Crystal record: Ca3RuMnO7 (I4mm)

The starting structure is that of Sr3RuMnO7 (I4mm), with Sr replaced by Ca.

Method
VASP relaxed the atoms and the lattice in PBE+U, with PBE PAW potentials (O, Ca_pv, Mn_pv, Ru_pv), a 520 eV cutoff, Gaussian smearing of 0.05 eV, U = 3.9 eV on Mn d and 6×6×6 k-points along the computed cell's own vectors. r2SCAN was run once at that geometry, with no U, from the same starting spins. The spins are collinear and spin–orbit coupling is left out, so no moment has an orbital part. An atom's moment is the part within a sphere round it, so the atoms' moments needn't add up to the cell's. In a test, such moments on V to Ni lay typically 0.2 to 0.4 μB from measured ordered moments. In a test, a search of spin orders like the one below ended with antiparallel spins for three in four known antiferromagnets, and with parallel ones for seven in eight ferromagnets.

Computing times, on virtual CPUs of a shared Intel Xeon server
Method | k-points | Work | Runs | Total CPU time
PBE+U (VASP) | 6×6×6 | 1 cell of 12 atoms, relaxed | 8 | 4.6 h
r2SCAN (VASP) | 6×6×6 | 1 cell of 12 atoms, fixed geometry | 1 | 29 min
A total includes any relaxation, mostly from another method's geometry, and further runs for band edges, spin states, other properties or references, whose cells and meshes can differ.

A machine-learned potential finds that the relaxed structure, once disturbed, distorts and gains about 56 meV per atom or more. In a metal, r2SCAN tends to overstate moments. The PBE+U formation energy is against the pure elements, each relaxed by the same method but with no U on Mn. It includes the fitted corrections of Wang et al. (2021) that the Materials Project uses: −0.687 eV for each O and −1.668 eV for each Mn. In a test on known compounds, such values lay typically 0.05 eV per atom from measured enthalpies, and over 0.18 in one case of ten. It doesn't show whether the crystal is stable against other compounds.

Structure
The crystal is tetragonal (I4mm). Its 12-atom cell in JSON:
{"lattice_angstrom": [[0.0, -3.8218, 0.0], [-3.8218, 0.0, 0.0], [1.9109, -1.9109, -9.9407]], "species": ["O", "O", "O", "O", "O", "O", "O", "Ca", "Ca", "Ca", "Mn", "Ru"], "fractional": [[0.8023, 0.1977, 0.3954], [0.2028, 0.7972, 0.5944], [0.9014, 0.5986, 0.1971], [0.4014, 0.0986, 0.1971], [0.1018, 0.3982, 0.7964], [0.6018, 0.8982, 0.7964], [0.9979, 0.0021, 0.0042], [0.6903, 0.3097, 0.6193], [0.3161, 0.6839, 0.3679], [0.4861, 0.5139, 0.0277], [0.8982, 0.1018, 0.2036], [0.0999, 0.9001, 0.8002]]}

Spin moments in μB, in the same order of atoms:
PBE+U: −0.04 0.00 −0.03 −0.03 0.13 0.13 0.02 0.00 0.01 0.02 3.32 0.80
r2SCAN: 0.00 0.01 0.03 0.03 0.14 0.14 0.06 0.00 0.01 0.01 3.07 0.94

Results
Property | Method and value
Net spin moment of the 12-atom cell | PBE+U gives 4.50 μB, r2SCAN gives 4.62 μB
Formation energy | PBE+U gives −2.512 eV/atom
Volume | PBE+U gives 12.10 Å³ per atom

In PBE+U the state given has parallel spins, and no gap or one of under 0.1 eV. Its spins started with sizes of 5 μB on Mn and 2 μB on Ru. The crystal was first relaxed from a start with parallel spins, and two other patterns of signs were then tried at that geometry. The first state is the one given. The nearest other had antiparallel spins that cancel, and lay within 1 meV per atom of Mn or Ru of it, above or below. So small a difference leaves the true order open. The relaxation kept the symmetry of the atoms and their starting spins. Any distortions of under 0.02 Å were then averaged out.